Crystal record: Y2Ge5 (Pmmn)

The starting structure is a calculated one, made by putting other elements into a structure from the Materials Project or the Crystallography Open Database and relaxing it with the learned potential PET-OMat.

How was it computed?
We optimised the atoms and lattice with plane-wave r2SCAN in our DFT code, keeping the symmetry. We then ran vdW-DF3-opt1 (Quantum ESPRESSO) on the result. For comparison we relaxed it with PBEsol (our DFT code) and the machine-learned potential PET-OMat-S.

Computing times, on virtual CPUs of a shared AMD EPYC server
Method | k-points | One run
r2SCAN (our DFT code) | 8×8×2 | 87 s on 2 CPUs
r2SCAN (VASP) | 8×8×2 | not given
PBEsol (our DFT code) | 8×8×2 | 94 s on 1 CPU
vdW-DF3-opt1 (Quantum ESPRESSO) | 8×8×2 | not given
r2SCAN+rVV10 (our DFT code) | 8×8×2 | 68 s on 2 CPUs
HSE06 (our DFT code) | 8×8×2 | 2.6 min on 8 CPUs
PET-OMat-S | n/a | under 1 s on 1 CPU
One run is the wall time to compute the 14-atom cell from scratch, at fixed geometry with those k-points, plus any analysis of its bands, orbitals and charges, which differs between methods.

vdW-DF3-opt1 is a nonlocal van der Waals functional of the third generation, whose exchange and kernel were fitted together to molecular dimers. The density of states is a broadened average over interpolated bands, and can be 20% or more from the value at the Fermi level itself.

What does the calculation predict?
Property | r2SCAN | PBEsol | PET-OMat-S | vdW-DF3-opt1
Formation energy (eV/atom) | −0.562 | −0.608 | −0.535 | n/a
Volume per atom (Å³) | 21.01 | 20.26 | 21.22 | n/a
Bulk modulus (GPa) | n/a | 81 | 73 | n/a
Density of states within 0.4 eV of E_F (states/eV per atom) | 0.36 | 0.38 | n/a | 0.40
Shear modulus (GPa) | n/a | 52 | 39 | n/a
Debye temperature from elasticity (K) | n/a | 346 | 303 | n/a

It has no band gap in r2SCAN, and the states at the Fermi level are mainly Ge p and Y d. It has none in HSE06 either.

What is known of its stability?
At 0 K, PBEsol finds no imaginary vibration at the zone centre, though PET-OMat-S finds it unstable, with imaginary vibration in a supercell of 56 atoms (down to 92i cm⁻¹).

Where are the atoms?
The crystal is orthorhombic, Pmmn (No. 59, origin choice 1), with a = 3.903 Å, b = 3.999 Å, c = 18.848 Å. Its sites are Ge 2a (0, 0, 0.4355), 2a (0, 0, 0.5664), 2a (0, 0, 0.8228), 2b (0, 1/2, 0.0040), 2b (0, 1/2, 0.2611); Y 2a (0, 0, 0.1256), 2b (1/2, 0, 0.3141).